Computed properties of Ga2Al3PAs4 (Imm2)

Ga2Al3PAs4 was modelled from In2Al3PAs4 (Imm2; itself made from AlAs by substitution) by replacing In by Ga.

How was it computed?
Structure relaxed by r2SCAN in the program VASP. Also run on that structure: G0W0@r2SCAN (VASP). Relaxed separately: PBEsol (VASP).

Computing times, on virtual CPUs of a shared AMD EPYC server
Method | k-points | One run
r2SCAN (VASP) | 7×7×7 | 9.1 min on 1 CPU
PBEsol (VASP) | 7×7×7 | 3.4 min on 1 CPU
LAK (VASP) | 7×7×7 | 16 min on 1 CPU
HLE17 (VASP) | 7×7×7 | 15 min on 1 CPU
HSE03 (VASP) | 4×4×4 | 13 min on 16 CPUs
HSE06 (VASP) | 4×4×4 | 13 min on 16 CPUs
G0W0@r2SCAN (VASP) | 3×3×3 | 8.1 min on 16 CPUs
evGW0@r2SCAN (VASP) | 3×3×3 | 8.6 min on 16 CPUs
One run is the wall time to compute the 10-atom cell from scratch, at fixed geometry with those k-points, plus any analysis of its bands, orbitals and charges, which differs between methods.

The G0W0@r2SCAN k-mesh misses a band edge, which was reached by a step of 0.39 eV along the r2SCAN bands. The formation energy's elemental references include orthorhombic P.

Where are the atoms?
The crystal is orthorhombic (Imm2). Its primitive cell in extended XYZ format, in Å:
10
Lattice="-3.9831 0 0 0 3.9833 0 -1.9916 1.9916 -14.0634" pbc="T T T"
Al -1.992 1.992 -14.022
Al -1.992 1.992 -2.816
Al -1.992 1.992 -8.515
P -3.983 1.992 -9.836
As -1.992 3.983 -1.387
As -3.983 1.992 -4.238
As -1.992 3.983 -7.096
As -1.992 3.983 -12.6
Ga -3.983 3.983 -5.669
Ga -3.983 3.983 -11.17

What does the calculation predict?
Band gap (eV): r2SCAN gives 1.67, G0W0@r2SCAN gives 2.09, PBEsol gives 1.20
Formation energy (eV/atom): r2SCAN gives −0.573, PBEsol gives −0.402
Volume per atom (Å³): r2SCAN gives 22.31, PBEsol gives 22.31
Harmonic-mean electron mass (m_e): r2SCAN gives 0.184, PBEsol gives 0.133
Harmonic-mean hole mass (m_e): r2SCAN gives 0.23, PBEsol gives 0.20

In r2SCAN the gap is direct; the valence edge is mainly As p. The self-consistent evGW0@r2SCAN in the program VASP gives a band gap of 2.03 eV.

What is known of its stability?
At 0 K, the machine-learned potential MACE-MPA-0 finds no imaginary vibration in a supercell of 40 atoms.